Relaxed structures: ZnAl2P2I2

In a sheet of ZnAl2P2I2, a fraction x of the Al atoms was replaced by Ga. Every composition used one cell of 7 atoms with 2 of these sites, and the atoms and the in-plane lattice relaxed.

A sheet of ZnAl2P2I2, relaxed in PBE (VASP):
7
Lattice="5.6645 0.0069 0 -0.3198 5.6555 0 0 0 16.3729" pbc="T T F"
Zn 2.832 0.003 6.534
P 1.204 1.541 6.744
P 4.141 4.122 6.744
Al 0 0 8.038
Al 2.672 2.831 8.038
I 4.172 1.423 9.874
I 1.173 4.24 9.874

A sheet of ZnAlGaP2I2, relaxed in PBE (VASP):
7
Lattice="5.7647 -0.0103 0 -0.3428 5.6256 0 0 0 16.4094" pbc="T T F"
Zn 2.882 -0.005 6.542
P 1.269 1.556 6.73
P 4.152 4.059 6.73
Ga 0 0 7.937
Al 2.711 2.808 8.123
I 4.221 1.424 9.876
I 1.201 4.191 9.876

A sheet of ZnGa2P2I2, relaxed in PBE (VASP):
7
Lattice="5.7121 -0.0067 0 -0.3362 5.7022 0 0 0 16.4538" pbc="T T F"
Zn 2.856 -0.003 6.556
P 1.222 1.539 6.743
P 4.154 4.156 6.743
Ga 0 0 8.051
Ga 2.688 2.848 8.051
I 4.203 1.424 9.903
I 1.173 4.271 9.903
